Relaxed structures: In6NP3As2

One point defect at a time was put into In6NP3As2: P vacancy (site 2 of 3); N-on-P antisite (site 2 of 3); In vacancy (site 1 of 6). The perfect cell has 36 atoms. Its lattice was held, and the atoms relaxed.

In6NP3As2 (Cm), relaxed in r2SCAN+D3(BJ)-ATM:
{"group": "Cm", "cell": {"a": 15.211, "b": 4.097, "c": 9.765, "beta": 105.83}, "sites": [["As", "2a", 0.1796, 0.5, 0.9774], ["As", "2a", 0.3426, 0, 0.3338], ["In", "2a", 0.053, 0.5, 0.1086], ["In", "2a", 0.1233, 0.5, 0.7016], ["In", "2a", 0.221, 0, 0.4805], ["In", "2a", 0.2814, 0, 0.0592], ["In", "2a", 0.3738, 0.5, 0.7548], ["In", "2a", 0.4483, 0.5, 0.3926], ["N", "2a", 0.2362, 0.5, 0.5985], ["P", "2a", 0.0189, 0, 0.6548], ["P", "2a", 0.0734, 0, 0.2702], ["P", "2a", 0.3986, 0, 0.918]]}

A neutral P vacancy (site 2 of 3) in In6NP3As2 (Cm), 36-atom cell, relaxed in r2SCAN:
35
Lattice="-2.6579 0 9.4347 7.6318 -6.1701 -0.0109 7.6318 6.1701 -0.0109" pbc="T T T"
In 11.705 -2.057 0.513
In 11.673 2.031 0.547
In 4.041 0.025 0.557
In 8.128 4.113 1.031
In 7.977 -3.997 1.111
In 7.977 -0.117 1.111
P 0.387 0.03 2.587
P 8.019 2.027 2.576
As 4.482 -3.972 3.118
As 4.482 -0.142 3.118
As 4.255 4.113 3.132
In 6.367 -2.057 3.27
In 13.372 0.015 3.677
In 5.74 2.041 3.688
In 2.169 -0.033 4.523
In 9.801 2.09 4.512
In 9.812 -2.057 4.776
N 2.014 -2.057 5.625
N 9.676 0.038 5.694
N 2.044 2.019 5.705
P 6.293 -2.057 5.887
P -1.451 -0.005 6.166
P 6.181 2.061 6.155
In 7.638 -4.114 6.625
In 7.638 0.001 6.625
In 7.651 4.113 6.597
In 3.755 -2.057 7.011
In 11.384 0.021 7.162
In 3.752 2.036 7.173
P 3.576 -4.069 8.643
P 3.576 -0.045 8.643
P 3.609 4.113 8.686
As 0.097 -2.057 9.209
As 7.622 -0.032 9.263
As -0.01 2.089 9.274

A neutral P vacancy (site 2 of 3) in In6NP3As2 (Cm), 36-atom cell, relaxed in PBEsol:
35
Lattice="-2.647 0 9.3941 7.5963 -6.144 -0.012 7.5963 6.144 -0.012" pbc="T T T"
In 11.652 -2.048 0.516
In 4.025 0.024 0.57
In 11.621 2.024 0.558
In 8.086 4.096 1.021
In 7.931 -3.982 1.108
In 7.931 -0.114 1.108
P 0.388 0.026 2.576
P 7.984 2.022 2.564
As 4.486 -3.92 3.119
As 4.486 -0.176 3.119
As 4.231 4.096 3.126
In 6.424 -2.048 3.246
In 13.306 0.022 3.659
In 5.71 2.026 3.671
In 2.16 -0.033 4.504
In 9.756 2.082 4.492
In 9.71 -2.048 4.709
N 2.002 -2.048 5.597
N 9.624 0.044 5.659
N 2.028 2.004 5.671
P 6.261 -2.048 5.859
P -1.45 -0.005 6.144
P 6.146 2.053 6.132
In 7.601 -4.1 6.597
In 7.601 0.004 6.597
In 7.612 4.096 6.563
In 3.736 -2.048 6.981
In 11.324 0.015 7.12
In 3.727 2.033 7.132
P 3.551 -4.054 8.604
P 3.551 -0.042 8.604
P 3.586 4.096 8.644
As 0.096 -2.048 9.167
As 7.579 -0.029 9.227
As -0.017 2.077 9.239

A neutral P vacancy (site 2 of 3) in In6NP3As2 (Cm), 36-atom cell, relaxed in r2SCAN+D3(BJ)-ATM:
35
Lattice="-2.6492 0 9.3993 7.6057 -6.1461 -0.0112 7.6057 6.1461 -0.0112" pbc="T T T"
In 11.669 -2.049 0.513
In 11.635 2.024 0.548
In 4.029 0.025 0.559
In 8.1 4.097 1.025
In 7.949 -3.975 1.112
In 7.949 -0.123 1.112
P 0.388 0.03 2.578
P 7.994 2.019 2.567
As 4.473 -3.947 3.111
As 4.473 -0.15 3.111
As 4.23 4.097 3.123
In 6.37 -2.049 3.256
In 13.323 0.014 3.66
In 5.718 2.035 3.671
In 2.163 -0.033 4.507
In 9.768 2.082 4.496
In 9.748 -2.049 4.738
N 2.008 -2.049 5.602
N 9.64 0.041 5.667
N 2.034 2.008 5.678
P 6.271 -2.049 5.867
P -1.449 -0.006 6.144
P 6.157 2.055 6.133
In 7.611 -4.102 6.603
In 7.611 0.004 6.603
In 7.625 4.097 6.57
In 3.747 -2.049 6.983
In 11.344 0.02 7.13
In 3.738 2.029 7.141
P 3.564 -4.053 8.612
P 3.564 -0.044 8.612
P 3.596 4.097 8.651
As 0.096 -2.049 9.174
As 7.594 -0.032 9.231
As -0.012 2.081 9.243

A neutral N-on-P antisite (site 2 of 3) in In6NP3As2 (Cm), 36-atom cell, relaxed in r2SCAN:
36
Lattice="-2.6579 0 9.4347 7.6318 -6.1701 -0.0109 7.6318 6.1701 -0.0109" pbc="T T T"
In 11.791 -2.057 0.496
In 4.12 0.022 0.54
In 11.752 2.035 0.529
In 8.155 4.113 1.005
In 8.136 -3.874 1.222
In 8.136 -0.239 1.222
P 8.028 2.011 2.544
N 8.033 -2.057 2.56
P 0.396 0.046 2.555
As 4.417 -4.046 3.126
As 4.417 -0.067 3.126
As 4.29 4.113 3.11
In 6.064 -2.057 3.559
In 13.402 -0.001 3.682
In 5.77 2.058 3.693
In 9.561 -2.057 4.323
In 2.12 -0.031 4.514
In 9.752 2.087 4.503
N 2.011 -2.057 5.648
N 9.621 0.022 5.597
N 1.989 2.034 5.608
P 6.232 -2.057 6.075
P -1.467 0 6.172
P 6.165 2.057 6.161
In 7.643 -4.122 6.628
In 7.643 0.009 6.628
In 7.634 4.113 6.608
In 3.699 -2.057 7.116
In 11.319 0.012 7.092
In 3.687 2.045 7.103
P 3.655 4.113 8.628
P 3.679 -4.09 8.704
P 3.679 -0.024 8.704
As 0.145 -2.057 9.218
As 7.708 -0.028 9.257
As 0.076 2.084 9.268

A neutral N-on-P antisite (site 2 of 3) in In6NP3As2 (Cm), 36-atom cell, relaxed in PBEsol:
36
Lattice="-2.647 0 9.3941 7.5963 -6.144 -0.012 7.5963 6.144 -0.012" pbc="T T T"
In 11.74 -2.048 0.488
In 4.104 0.025 0.538
In 11.7 2.023 0.526
In 8.116 4.096 0.999
In 8.094 -3.856 1.219
In 8.094 -0.24 1.219
P 0.396 0.045 2.54
P 7.992 2.003 2.528
N 7.999 -2.048 2.551
As 4.394 -4.026 3.116
As 4.394 -0.07 3.116
As 4.27 4.096 3.095
In 6.039 -2.048 3.547
In 13.342 -0.002 3.665
In 5.745 2.05 3.677
In 9.516 -2.048 4.307
In 2.105 -0.03 4.495
In 9.701 2.078 4.483
N 2.001 -2.048 5.619
N 9.576 0.02 5.566
N 1.979 2.029 5.578
P 6.196 -2.048 6.055
P -1.462 0 6.15
P 6.134 2.048 6.138
In 7.606 -4.104 6.595
In 7.606 0.008 6.595
In 7.597 4.096 6.575
In 3.678 -2.048 7.085
In 11.264 0.013 7.057
In 3.667 2.035 7.069
P 3.642 4.096 8.585
P 3.665 -4.074 8.666
P 3.665 -0.022 8.666
As 0.147 -2.048 9.177
As 7.667 -0.028 9.214
As 0.07 2.076 9.226

A neutral N-on-P antisite (site 2 of 3) in In6NP3As2 (Cm), 36-atom cell, relaxed in r2SCAN+D3(BJ)-ATM:
36
Lattice="-2.6492 0 9.3993 7.6057 -6.1461 -0.0112 7.6057 6.1461 -0.0112" pbc="T T T"
In 11.753 -2.049 0.497
In 4.109 0.022 0.54
In 11.715 2.026 0.529
In 8.127 4.097 0.999
In 8.107 -3.859 1.217
In 8.107 -0.239 1.217
P 0.396 0.045 2.544
P 8.002 2.004 2.532
N 8.007 -2.049 2.552
As 4.399 -4.03 3.116
As 4.399 -0.068 3.116
As 4.27 4.097 3.102
In 6.043 -2.049 3.546
In 13.357 -0.003 3.667
In 5.751 2.051 3.679
In 9.525 -2.049 4.311
In 2.111 -0.03 4.497
In 9.716 2.078 4.485
N 2.005 -2.049 5.623
N 9.587 0.018 5.572
N 1.982 2.03 5.583
P 6.208 -2.049 6.054
P 6.143 2.049 6.14
P -1.463 0 6.151
In 7.617 -4.106 6.604
In 7.617 0.008 6.604
In 7.609 4.097 6.582
In 3.69 -2.049 7.086
In 11.28 0.012 7.062
In 3.675 2.037 7.073
P 3.643 4.097 8.594
P 3.669 -4.074 8.67
P 3.669 -0.023 8.67
As 0.146 -2.049 9.183
As 7.68 -0.028 9.222
As 0.075 2.076 9.233

A neutral In vacancy (site 1 of 6) in In6NP3As2 (Cm), 36-atom cell, relaxed in r2SCAN:
35
Lattice="-2.6579 0 9.4347 7.6318 -6.1701 -0.0109 7.6318 6.1701 -0.0109" pbc="T T T"
In 11.502 -1.645 0.606
In 4.195 0 0.581
In 11.502 1.645 0.606
In 8.097 -4.153 1.029
In 8.533 0 1.035
In 8.097 4.153 1.029
P 8.075 -2.067 2.542
P 8.075 2.067 2.542
P 0.38 0 2.614
As 4.348 -4.112 3.231
As 4.306 0 3.18
As 4.348 4.112 3.231
In 5.832 -1.999 3.713
In 5.832 1.999 3.713
In 13.427 0 3.802
In 9.698 -2.15 4.579
In 2.071 0 4.618
In 9.698 2.15 4.579
N 2.025 -2.02 5.737
N 9.447 0 5.694
N 2.025 2.02 5.737
P 6.333 -1.89 6.218
P 6.333 1.89 6.218
P -1.429 0 6.3
In 7.67 -4.068 6.735
In 7.67 4.068 6.735
As 7.87 0 6.81
In 3.7 -2.035 7.214
In 11.318 0 7.153
In 3.7 2.035 7.214
P 3.489 -4.154 8.724
P 3.489 4.154 8.724
P 3.811 0 8.784
As 0.174 -2.178 9.346
As 0.174 2.178 9.346

A neutral In vacancy (site 1 of 6) in In6NP3As2 (Cm), 36-atom cell, relaxed in PBEsol:
35
Lattice="-2.647 0 9.3941 7.5963 -6.144 -0.012 7.5963 6.144 -0.012" pbc="T T T"
In 11.435 -1.619 0.591
In 4.187 0 0.574
In 11.435 1.619 0.591
In 8.055 -4.137 1.022
In 8.502 0 1.013
In 8.055 4.137 1.022
P 8.048 -2.055 2.523
P 8.048 2.055 2.523
P 0.38 0 2.602
As 4.325 -4.095 3.208
As 4.279 0 3.166
As 4.325 4.095 3.208
In 5.812 -1.988 3.693
In 5.812 1.988 3.693
In 13.364 0 3.787
In 9.651 -2.129 4.567
In 2.054 0 4.602
In 9.651 2.129 4.567
N 2.015 -2.013 5.708
N 9.409 0 5.68
N 2.015 2.013 5.708
P 6.296 -1.885 6.198
P 6.296 1.885 6.198
P -1.422 0 6.282
In 7.635 -4.049 6.705
In 7.635 4.049 6.705
As 7.824 0 6.805
In 11.266 0 7.12
In 3.684 -2.031 7.178
In 3.684 2.031 7.178
P 3.463 -4.135 8.689
P 3.803 0 8.741
P 3.463 4.135 8.689
As 0.175 -2.172 9.308
As 0.175 2.172 9.308

A neutral In vacancy (site 1 of 6) in In6NP3As2 (Cm), 36-atom cell, relaxed in r2SCAN+D3(BJ)-ATM:
35
Lattice="-2.6492 0 9.3993 7.6057 -6.1461 -0.0112 7.6057 6.1461 -0.0112" pbc="T T T"
In 11.456 -1.63 0.602
In 4.187 0 0.578
In 11.456 1.63 0.602
In 8.067 -4.138 1.023
In 8.52 0 1.021
In 8.067 4.138 1.023
P 8.05 -2.056 2.529
P 8.05 2.056 2.529
P 0.381 0 2.604
As 4.33 -4.096 3.218
As 4.286 0 3.169
As 4.33 4.096 3.218
In 5.813 -1.991 3.695
In 5.813 1.991 3.695
In 13.382 0 3.788
In 9.662 -2.138 4.564
In 2.061 0 4.603
In 9.662 2.138 4.564
N 2.018 -2.012 5.715
N 9.411 0 5.672
N 2.018 2.012 5.715
P 6.31 -1.881 6.197
P 6.31 1.881 6.197
P -1.425 0 6.282
In 7.644 -4.052 6.711
In 7.644 4.052 6.711
As 7.839 0 6.794
In 11.277 0 7.121
In 3.692 -2.028 7.186
In 3.692 2.028 7.186
P 3.472 -4.139 8.691
P 3.472 4.139 8.691
P 3.806 0 8.752
As 0.175 -2.172 9.314
As 0.175 2.172 9.314
